HfSn2PtSe8 (P2/m)

HfSn2PtSe8 was derived from ZrSn2PtSe8 (P2/m; itself made from PtSe2 by substitution) by replacing Zr by Hf.

The geometry is from HSE06+D3 (VASP, 450 eV cutoff) under symmetry constraints. Values from r2SCAN+D3(BJ) (VASP) and the machine-learned potential PET-OMat-S+D3(BJ) follow a separate relaxation.

Computing times, on virtual CPUs of a shared Intel Xeon server
Method | k-points | One run
HSE06+D3 (VASP) | 3×2×3 | 13 min on 16 CPUs
r2SCAN+D3(BJ) (VASP) | 4×3×4 | 4.2 min on 2 CPUs
r2SCAN+rVV10 (VASP) | 4×3×4 | 7.3 min on 1 CPU
PBE0 (VASP) | 2×2×2 | 4 min on 8 CPUs
PET-OMat-S+D3(BJ) | n/a | under 1 s on 1 CPU
One run is the wall time to compute the 12-atom cell from scratch, at fixed geometry with those k-points, plus any analysis of its bands, orbitals and charges, which differs between methods. Semilocal runs correct the energies, forces and stresses of HSE06+D3 (VASP) for a coarse k-mesh, and a single run's time leaves them out.

Spin-orbit coupling is left out of the properties listed below, though the crystal holds Pt. HSE06+D3 (VASP): In tests on layered crystals, this functional mostly had a layer's own lattice within 1%, but put the layers 2 to 3% too far apart. The HSE06+D3 k-mesh is coarse, which can put its gap about 0.05 eV off.

data_HfSn2PtSe8
_symmetry_space_group_name_H-M 'P2/m'
_symmetry_Int_Tables_number 10
_cell_length_a 6.303
_cell_length_b 7.449
_cell_length_c 6.548
_cell_angle_alpha 90
_cell_angle_beta 90.54
_cell_angle_gamma 90
loop_
_atom_site_label
_atom_site_fract_x
_atom_site_fract_y
_atom_site_fract_z
Se1 0.2514 0 0.6695
Se2 0.2378 0.2648 0.161
Se3 0.2322 0.5 0.6943
Hf1 0 0 0
Sn1 0 0.2513 0.5
Pt1 0 0.5 0

Band gap (eV): HSE06+D3 gives 0.98, r2SCAN+D3(BJ) gives 0.54
Formation energy (eV/atom): r2SCAN+D3(BJ) gives −0.677, PET-OMat-S+D3(BJ) gives −0.574
Volume per atom (Å³): HSE06+D3 gives 25.62, r2SCAN+D3(BJ) gives 25.27, PET-OMat-S+D3(BJ) gives 24.33
Bulk modulus (GPa): PET-OMat-S+D3(BJ) gives 38

PBE0 typically makes a semiconductor's gap 0.5 eV too wide. The hybrid PBE0 in the program VASP disagrees on the band gap, giving 1.65 eV. vdW-DF2 typically makes a semiconductor's gap 1.0 eV too narrow. VdW-DF2 in the program VASP disagrees on the band gap, giving 0.00 eV.

At 0 K, vdW-DF2 in the program VASP finds it unstable, with imaginary vibration at the zone centre (down to 26i cm⁻¹).